Trigonal CsYMnI6 from first principles

CsYMnI6 was modelled from CsYMnBr6 (P312) by replacing Br by I.

Method
We optimised the atoms and lattice with plane-wave r2SCAN in VASP, keeping the symmetry. We then ran the hybrid HSE06 (Quantum ESPRESSO) on the result. For comparison we relaxed it with PBEsol (GPAW).

Computing times, on virtual CPUs of a shared Intel Xeon server
Method | k-points | One run
r2SCAN (VASP) | 4×4×3 | not given
r2SCAN (GPAW) | 4×4×3 | 10 min on 8 CPUs
PBEsol (GPAW) | 4×4×3 | 3.4 min on 2 CPUs
SCAN (GPAW) | 4×4×3 | 8.6 min on 4 CPUs
MN15-L (VASP) | 4×4×3 | not given
HSE06 (Quantum ESPRESSO) | 2×2×2 | not given
DD-r2SCANH (VASP) | 2×2×2 | not given
PBEsol+DMFT (w2dynamics) | 6×6×4 | not given
One run is the wall time to compute the 9-atom cell from scratch, at fixed geometry with those k-points, plus any analysis of its bands, orbitals and charges, which differs between methods. One run of DD-r2SCANH (VASP) leaves out the run for its permittivity. DMFT's k-points and times are for primitive cells, which can have fewer atoms, and one run covers its bands and all the iterations of its loop.

Spin-orbit coupling is left out of the properties listed below, though the crystal holds I. The formation energy's elemental references include the I2 molecule and antiferromagnetic fcc Mn. Bulk CsYMnI6 was computed with parallel spins. At its relaxed geometry under PBEsol, one antiparallel start ends within 15 meV per magnetic atom, so the true order is left open.

Structure
{"space_group": "P312 (No. 149)", "abc_angstrom": [7.652, 7.652, 8.797], "angles": [90, 90, 120], "sites": [["Mn", "1f", 0.6667, 0.3333, 0.5], ["I", "6l", 0.3692, 0.0107, 0.3058], ["Y", "1d", 0.3333, 0.6667, 0.5], ["Cs", "1a", 0, 0, 0]]}

Stability
At 0 K, PBEsol finds no imaginary vibration at the zone centre.

Properties
Property | r2SCAN | HSE06 | PBEsol
Band gap (eV) | 3.00 | 3.99 | 1.85
Formation energy (eV/atom) | −1.564 | n/a | −1.299
Spin moment per atom (μB) | 0.56 | 0.56 | 0.56
Volume per atom (Å³) | 49.57 | n/a | 47.15
Bulk modulus (GPa) | 10 | n/a | 11
Shear modulus (GPa) | 4 | n/a | 4

In r2SCAN the valence edge is mainly I p and Mn d; the conduction edge is mainly Mn d. The hybrid DD-r2SCANH in the program VASP disagrees on the band gap, giving 5.08 eV. Local-orbital LDA in the program SIESTA has no result, as it relaxes the parent to another structure. Dynamical mean-field theory (PBEsol+DMFT in w2dynamics; U = 6.8 eV and J = 0.76 eV on Mn d; a static U of 3 eV on I p) describes the paramagnet at 600 K. Such results depend on U and J, and a gap is typically 0.6 eV off. The paramagnet is an insulator, whose states are 19% Mn d just below the gap and 0% just above. It has a gap of about 3.3 eV and unscreened d moments of up to 4.9 μB.